Relaxed structures: Zr2TiSnS8

In Zr2TiSnS8, one S atom in 16 (site 2 of 4) was replaced by N, As or Te. All runs used one cell of 24 atoms, in which the atoms and the lattice relaxed.

Zr2TiSnS8 (P2/m), relaxed in r2SCAN+D3(BJ) (our DFT code):
{"group": "P2/m", "cell": {"a": 6.302, "b": 3.603, "c": 11.616, "beta": 90.43}, "sites": [["S", "2m", 0.3309, 0, 0.374], ["S", "2m", 0.3482, 0, 0.8815], ["S", "2n", 0.1693, 0.5, 0.6261], ["S", "2n", 0.1765, 0.5, 0.1217], ["Sn", "1a", 0, 0, 0], ["Ti", "1e", 0.5, 0.5, 0], ["Zr", "1c", 0, 0, 0.5], ["Zr", "1h", 0.5, 0.5, 0.5]]}

Zr2TiSnS8 (P2/m), relaxed in rVV10 (our DFT code):
{"group": "P2/m", "cell": {"a": 6.392, "b": 3.648, "c": 11.534, "beta": 90.5}, "sites": [["S", "2m", 0.3306, 0, 0.3722], ["S", "2m", 0.3504, 0, 0.8787], ["S", "2n", 0.1697, 0.5, 0.628], ["S", "2n", 0.1814, 0.5, 0.1249], ["Sn", "1a", 0, 0, 0], ["Ti", "1e", 0.5, 0.5, 0], ["Zr", "1c", 0, 0, 0.5], ["Zr", "1h", 0.5, 0.5, 0.5]]}

Zr2TiSnS8 (P2/m), relaxed in LDA (CP2K):
{"group": "P2/m", "cell": {"a": 6.195, "b": 3.534, "c": 11.061, "beta": 90.59}, "sites": [["S", "2m", 0.3301, 0, 0.3675], ["S", "2m", 0.3494, 0, 0.8748], ["S", "2n", 0.1704, 0.5, 0.6326], ["S", "2n", 0.1831, 0.5, 0.1282], ["Sn", "1a", 0, 0, 0], ["Ti", "1e", 0.5, 0.5, 0], ["Zr", "1c", 0, 0, 0.5], ["Zr", "1h", 0.5, 0.5, 0.5]]}

N substituting for S (site 2 of 4) in Zr2TiSnS8 (P2/m), 1 in 16, relaxed in r2SCAN+D3(BJ) (our DFT code):
24
Lattice="0 -7.1682 0 6.2712 -3.5841 0.0364 0.0658 3.5841 11.3859" pbc="T T T"
Ti 3.137 -1.792 0.025
S 5.191 -8.96 1.433
S 2.203 -7.161 1.373
S 5.173 -5.376 1.417
S 2.203 -3.591 1.373
S 4.213 -7.17 4.22
S 4.213 -3.582 4.22
S 1.09 -1.792 4.199
N 1.071 -5.376 4.898
Zr 3.004 -5.376 5.625
Zr 0.095 -3.704 5.615
Zr 0.095 0.12 5.615
Zr 3.162 -1.792 5.694
S 5.228 -5.376 7.089
S 2.123 -3.545 7.189
S 5.19 -1.792 7.205
S 2.123 -0.04 7.189
S 4.157 -3.595 10.007
S 1.181 -1.792 9.95
S 4.157 0.011 10.007
S 1.186 1.792 9.959
Sn 0.076 -3.584 11.36
Ti 3.221 -1.792 11.359
Sn 0.076 0 11.36

N substituting for S (site 2 of 4) in Zr2TiSnS8 (P2/m), 1 in 16, relaxed in rVV10 (our DFT code):
24
Lattice="0 -7.2627 0 6.3653 -3.6314 0.0457 0.084 3.6314 11.3444" pbc="T T T"
Ti 3.185 -1.816 0.037
S 2.251 -7.257 1.399
S 5.227 -5.447 1.45
S 2.251 -3.637 1.399
S 5.246 -9.078 1.469
S 4.288 -7.263 4.197
S 4.288 -3.631 4.197
S 1.116 -1.816 4.171
N 1.097 -5.447 4.87
Zr 3.052 -5.447 5.605
Zr 0.108 -3.755 5.592
Zr 0.108 0.124 5.592
Zr 3.219 -1.816 5.676
S 5.311 -5.447 7.081
S 2.162 -3.59 7.18
S 5.273 -1.816 7.201
S 2.162 -0.041 7.18
S 1.248 -1.816 9.885
S 1.252 1.816 9.894
S 4.219 -3.643 9.951
S 4.219 0.011 9.951
Sn 0.088 -3.631 11.308
Ti 3.285 -1.816 11.34
Sn 0.088 -0.001 11.308

N substituting for S (site 2 of 4) in Zr2TiSnS8 (P2/m), 1 in 16, relaxed in LDA (CP2K):
24
Lattice="0 -7.0434 0 6.1687 -3.5217 0.0504 0.093 3.5217 10.9098" pbc="T T T"
S 5.084 -8.804 1.444
S 2.187 -7.044 1.377
S 5.066 -5.283 1.429
S 2.187 -3.521 1.377
S 4.159 -7.045 3.998
S 4.159 -3.52 3.998
S 1.089 -1.761 3.973
N 1.068 -5.283 4.662
Zr 2.977 -5.283 5.4
Zr 0.1 -3.63 5.384
Zr 0.1 0.108 5.384
Zr 3.123 -1.761 5.469
S 5.149 -5.283 6.875
S 2.094 -3.484 6.959
S 5.114 -1.761 6.979
S 2.094 -0.037 6.959
S 4.106 -3.529 9.524
S 1.224 -1.761 9.467
S 4.106 0.007 9.524
S 1.226 1.761 9.477
Ti 3.193 -5.283 10.925
Sn 0.1 -3.521 10.871
Ti 3.189 -1.761 10.913
Sn 0.1 -0.001 10.871

As substituting for S (site 2 of 4) in Zr2TiSnS8 (P2/m), 1 in 16, relaxed in r2SCAN+D3(BJ) (our DFT code):
24
Lattice="0 -7.204 0 6.3105 -3.602 0.0488 0.0873 3.602 11.4957" pbc="T T T"
Sn 6.291 -7.198 0.055
Sn 6.291 -3.608 0.055
Ti 3.105 -1.801 0.121
S 2.173 -7.177 1.409
S 2.173 -3.629 1.409
S 5.174 -9.005 1.462
S 5.17 -5.403 1.457
As 1.14 -5.403 4.078
S 4.281 -7.205 4.316
S 4.281 -3.601 4.316
S 1.134 -1.801 4.284
Zr 3.222 -5.403 5.796
Zr 0.057 -3.597 5.764
Zr 3.215 -1.801 5.751
Zr 0.057 -0.005 5.764
S 2.149 -3.598 7.229
S 2.149 -0.004 7.229
S 5.31 -5.403 7.277
S 5.3 -1.801 7.254
S 1.19 -1.801 10.102
S 1.203 1.801 10.114
S 4.179 -3.62 10.168
S 4.179 0.018 10.168
Ti 3.263 -1.801 11.459

As substituting for S (site 2 of 4) in Zr2TiSnS8 (P2/m), 1 in 16, relaxed in rVV10 (our DFT code):
24
Lattice="0 -7.3013 0 6.4067 -3.6506 0.0566 0.1032 3.6506 11.4558" pbc="T T T"
Sn 6.386 -7.292 0.064
Sn 6.386 -3.66 0.064
Ti 3.14 -1.825 0.143
S 2.214 -7.267 1.434
S 2.214 -3.685 1.434
S 5.211 -9.127 1.493
S 5.206 -5.476 1.487
As 1.176 -5.476 4.026
S 4.359 -7.302 4.298
S 4.359 -3.65 4.298
S 1.163 -1.825 4.259
Zr 3.274 -1.825 5.733
Zr 3.286 -5.476 5.79
Zr 0.065 -3.642 5.75
Zr 0.065 -0.009 5.75
S 2.189 -3.649 7.221
S 2.189 -0.002 7.221
S 5.402 -5.476 7.279
S 5.392 -1.825 7.25
S 1.255 -1.825 10.035
S 4.239 -3.673 10.11
S 4.239 0.022 10.11
S 1.272 1.825 10.052
Ti 3.334 -1.825 11.389

As substituting for S (site 2 of 4) in Zr2TiSnS8 (P2/m), 1 in 16, relaxed in LDA (CP2K):
24
Lattice="0 -7.0563 0 6.1981 -3.5282 0.0609 0.1116 3.5282 11.0054" pbc="T T T"
Sn 6.178 -7.059 0.079
Sn 6.178 -3.525 0.079
Ti 3.069 -1.764 0.075
S 2.132 -7.014 1.435
S 2.132 -3.57 1.435
S 5.031 -8.82 1.493
S 5.033 -5.292 1.473
As 1.154 -5.292 3.795
S 1.138 -1.764 4.035
S 4.226 -7.058 4.074
S 4.226 -3.526 4.074
Zr 0.069 -3.518 5.513
Zr 3.173 -1.764 5.516
Zr 0.069 -0.01 5.513
Zr 3.19 -5.292 5.556
S 5.231 -5.292 7.036
S 2.121 -3.527 6.988
S 5.22 -1.764 7.017
S 2.121 -0.001 6.988
S 1.231 -1.764 9.605
S 1.241 1.764 9.636
S 4.116 -3.551 9.682
S 4.116 0.023 9.682
Ti 3.208 -1.764 11.011

Te substituting for S (site 2 of 4) in Zr2TiSnS8 (P2/m), 1 in 16, relaxed in r2SCAN+D3(BJ) (our DFT code):
24
Lattice="0 -7.2378 0 6.3347 -3.6189 0.0166 0.0306 3.6189 11.8691" pbc="T T T"
Ti 3.105 -5.428 0.077
S 2.222 -7.26 1.32
S 2.222 -3.597 1.32
S 5.176 -9.047 1.366
S 5.217 -5.428 1.387
Te 1.084 -5.428 4.11
S 4.248 -7.236 4.571
S 4.248 -3.62 4.571
S 1.077 -1.809 4.562
Zr 3.18 -1.809 5.989
Zr 6.333 -7.212 6.071
Zr 3.216 -5.428 6.062
Zr 6.333 -3.645 6.071
S 5.285 -5.428 7.523
S 2.114 -3.625 7.469
S 5.288 -1.809 7.479
S 2.114 0.006 7.469
S 4.17 -3.596 10.448
S 1.15 -1.809 10.427
S 4.17 -0.023 10.448
S 1.136 1.809 10.425
Ti 3.263 -5.428 11.654
Sn 0.031 -3.608 11.839
Sn 0.031 -0.011 11.839

Te substituting for S (site 2 of 4) in Zr2TiSnS8 (P2/m), 1 in 16, relaxed in rVV10 (our DFT code):
24
Lattice="0 -7.3302 0 6.42 -3.6651 0.0103 0.0193 3.6651 11.8141" pbc="T T T"
Ti 3.145 -5.498 0.117
S 5.211 -9.163 1.392
S 2.276 -7.35 1.35
S 5.266 -5.498 1.413
S 2.276 -3.645 1.35
Te 1.084 -5.498 4.054
S 4.294 -7.326 4.523
S 4.294 -3.67 4.523
S 1.075 -1.833 4.516
Zr 3.211 -1.833 5.94
Zr 6.406 -7.303 6.044
Zr 3.251 -5.498 6.036
Zr 6.406 -3.693 6.044
S 2.134 -3.669 7.444
S 2.134 0.004 7.444
S 5.347 -5.498 7.506
S 5.348 -1.833 7.453
S 1.192 -1.833 10.347
S 1.172 1.833 10.349
S 4.203 -3.642 10.364
S 4.203 -0.023 10.364
Ti 3.314 -5.498 11.553
Sn 0.025 -3.645 11.79
Sn 0.025 -0.02 11.79

Te substituting for S (site 2 of 4) in Zr2TiSnS8 (P2/m), 1 in 16, relaxed in LDA (CP2K):
24
Lattice="0 -7.0899 0 6.2275 -3.5449 0.0234 0.0443 3.5449 11.2997" pbc="T T T"
S 2.188 -7.096 1.336
S 2.188 -3.539 1.336
S 5.043 -8.862 1.395
S 5.075 -5.317 1.41
Te 1.083 -5.317 3.828
S 4.193 -7.086 4.275
S 4.193 -3.549 4.275
S 1.074 -1.772 4.263
Zr 3.139 -1.772 5.701
Zr 6.234 -7.058 5.783
Zr 3.183 -5.317 5.774
Zr 6.234 -3.576 5.783
S 5.204 -5.317 7.243
S 2.088 -3.548 7.177
S 5.204 -1.772 7.193
S 2.088 0.003 7.177
S 4.101 -3.537 9.884
S 1.177 -1.772 9.857
S 4.101 -0.008 9.884
S 1.169 1.772 9.862
Ti 3.174 -5.317 11.18
Sn 6.267 -7.084 11.308
Sn 6.267 -3.55 11.308
Ti 3.138 -1.772 11.291
